Relaxed structures: BaTiO3

The amount of Cd in BaTiO3 was varied, by putting it in place of one Ti atom in cells of 60, 40 and 20 atoms. In each cell the atoms and the lattice relaxed.

BaTiO3 (Amm2), relaxed in SCAN+rVV10 (VASP):
{"group": "Amm2", "cell": {"a": 3.972, "b": 5.669, "c": 5.683}, "sites": [["Ba", "2a", 0, 0, 0.9933], ["O", "2a", 0, 0, 0.5058], ["O", "4e", 0.5, 0.246, 0.2587], ["Ti", "2b", 0.5, 0, 0.4807]]}

BaTiO3 (Amm2), relaxed in HISS (our DFT code):
{"group": "Amm2", "cell": {"a": 3.943, "b": 5.661, "c": 5.688}, "sites": [["Ba", "2a", 0, 0, 0.9917], ["O", "2a", 0, 0, 0.5063], ["O", "4e", 0.5, 0.2427, 0.2611], ["Ti", "2b", 0.5, 0, 0.477]]}

Cd substituting for Ti in BaTiO3 (Amm2), 8.33% Cd, spin-polarized, relaxed in PBEsol (our DFT code):
60
Lattice="7.9954 0 -5.6889 8.0022 0 5.6982 3.9977 -8.5306 -2.8445" pbc="T T T"
Ba 8.01 -5.682 -5.656
Ba 12.005 -5.697 -5.666
Ba 7.999 0 -5.663
Ti 10.048 -2.874 -5.626
O 6.043 -7.13 -4.295
O 9.993 -7.123 -4.319
O 13.934 -7.13 -4.293
O 9.998 -4.237 -4.317
O 9.94 -1.452 -4.33
O 7.968 -5.654 -2.873
O 11.984 -5.65 -2.882
O 7.936 0 -2.899
O 11.784 0 -2.895
Ti 6.051 -5.657 -2.782
Ti 10.055 -5.63 -2.768
O 15.948 -5.641 -2.841
Ba 4.012 -2.849 -2.812
Ba 8.008 -2.834 -2.822
Ba 12.017 -2.824 -2.804
Ti 14.037 -5.691 -2.735
Ti 5.997 0 -2.722
Ti 9.973 0 -2.744
O 9.984 -6.981 -1.576
O 5.942 -7.078 -1.485
O 14.035 -7.09 -1.481
O 6 -4.293 -1.473
O 10.005 -4.247 -1.479
O 2.045 -1.4 -1.45
O 5.995 -1.408 -1.475
O 17.985 -7.056 -1.424
O 13.966 -4.336 -1.443
O 9.937 -1.401 -1.449
O 13.969 -1.598 -1.294
Ba 8.019 -5.707 0.041
O 3.971 -2.877 -0.029
O 7.987 -2.881 -0.038
O 11.95 -2.89 0.003
O 15.971 -2.885 0.019
Ba 12.025 0 0.031
Ba 12.01 -5.696 0.057
Ti 6.057 -2.9 0.077
Ti 10.04 -2.84 0.11
Ti 14.04 -2.806 0.086
Ba 4.003 0 0.054
Ba 8.006 0 0.055
O 5.987 -1.55 1.269
O 6.007 -4.284 1.365
O 13.96 -4.32 1.427
O 9.968 -4.195 1.402
O 13.987 -1.475 1.42
O 10.037 -1.441 1.364
O 9.972 -6.932 1.55
O 8.21 0 2.804
O 12.045 0 2.801
Ti 10.043 -5.724 2.93
O 11.973 -5.646 2.864
Ba 8.012 -2.834 2.901
Cd 6.007 0 2.874
Ti 10.026 0 2.964
O 9.962 -4.211 4.271

Cd substituting for Ti in BaTiO3 (Amm2), 12.5% Cd, spin-polarized, relaxed in PBEsol (our DFT code):
{"group": "Fmm2", "cell": {"a": 11.368, "b": 16.071, "c": 11.393}, "sites": [["Ba", "8c", 0, 0.1245, 0.1229], ["Ba", "8c", 0, 0.1254, 0.6204], ["Ba", "16e", 0.2485, 0.1249, 0.3719], ["Cd", "4a", 0, 0, 0.3749], ["O", "8c", 0, 0.1212, 0.8798], ["O", "8c", 0, 0.1399, 0.3798], ["O", "8d", 0.1221, 0, 0.7534], ["O", "8d", 0.1269, 0, 0.0021], ["O", "8d", 0.1328, 0, 0.5091], ["O", "8d", 0.1338, 0, 0.2421], ["O", "16e", 0.1239, 0.2453, 0.7532], ["O", "16e", 0.1281, 0.2458, 0.0053], ["O", "16e", 0.2492, 0.1261, 0.6269], ["Ti", "4a", 0, 0, 0.8664], ["Ti", "8b", 0.25, 0.25, 0.1151], ["Ti", "8c", 0, 0.2475, 0.8639], ["Ti", "8d", 0.246, 0, 0.1205]]}

Cd substituting for Ti in BaTiO3 (Amm2), 25% Cd, spin-polarized, relaxed in PBEsol (our DFT code):
{"group": "Fmm2", "cell": {"a": 8.083, "b": 11.433, "c": 11.433}, "sites": [["Ba", "8b", 0.25, 0.25, 0.0008], ["Ba", "8d", 0.2498, 0, 0.7506], ["Cd", "4a", 0, 0, 0.5001], ["O", "8b", 0.25, 0.25, 0.25], ["O", "8c", 0, 0.1245, 0.1246], ["O", "8c", 0, 0.1255, 0.8746], ["O", "8c", 0, 0.1337, 0.3661], ["O", "8c", 0, 0.134, 0.6339], ["O", "8d", 0.2323, 0, 0.9998], ["Ti", "4a", 0, 0, 0.0022], ["Ti", "8c", 0, 0.249, 0.7512]]}

Cd substituting for Ti in BaTiO3 (Amm2), 25% Cd, spin-polarized, relaxed in SCAN+rVV10 (VASP) (doubtful):
{"group": "Fmm2", "cell": {"a": 8.122, "b": 11.512, "c": 11.514}, "sites": [["Ba", "8b", 0.25, 0.25, 0.0015], ["Ba", "8d", 0.2496, 0, 0.7513], ["Cd", "4a", 0, 0, 0.5], ["O", "8b", 0.25, 0.25, 0.2498], ["O", "8c", 0, 0.1233, 0.1233], ["O", "8c", 0, 0.1269, 0.873], ["O", "8c", 0, 0.1336, 0.365], ["O", "8c", 0, 0.1351, 0.6337], ["O", "8d", 0.2314, 0, 0.9985], ["Ti", "4a", 0, 0, 0.007], ["Ti", "8c", 0, 0.2469, 0.7533]]}

Cd substituting for Ti in BaTiO3 (Amm2), 25% Cd, spin-polarized, relaxed in HISS (our DFT code) (doubtful):
{"group": "Fmm2", "cell": {"a": 8.014, "b": 11.681, "c": 11.714}, "sites": [["Ba", "8b", 0.25, 0.25, 0.0005], ["Ba", "8d", 0.2433, 0, 0.7512], ["Cd", "4a", 0, 0, 0.5009], ["O", "8b", 0.25, 0.25, 0.2528], ["O", "8c", 0, 0.121, 0.1268], ["O", "8c", 0, 0.1226, 0.8822], ["O", "8c", 0, 0.1375, 0.6397], ["O", "8c", 0, 0.1393, 0.3636], ["O", "8d", 0.222, 0, 0.9836], ["Ti", "4a", 0, 0, 0.0178], ["Ti", "8c", 0, 0.2384, 0.243]]}
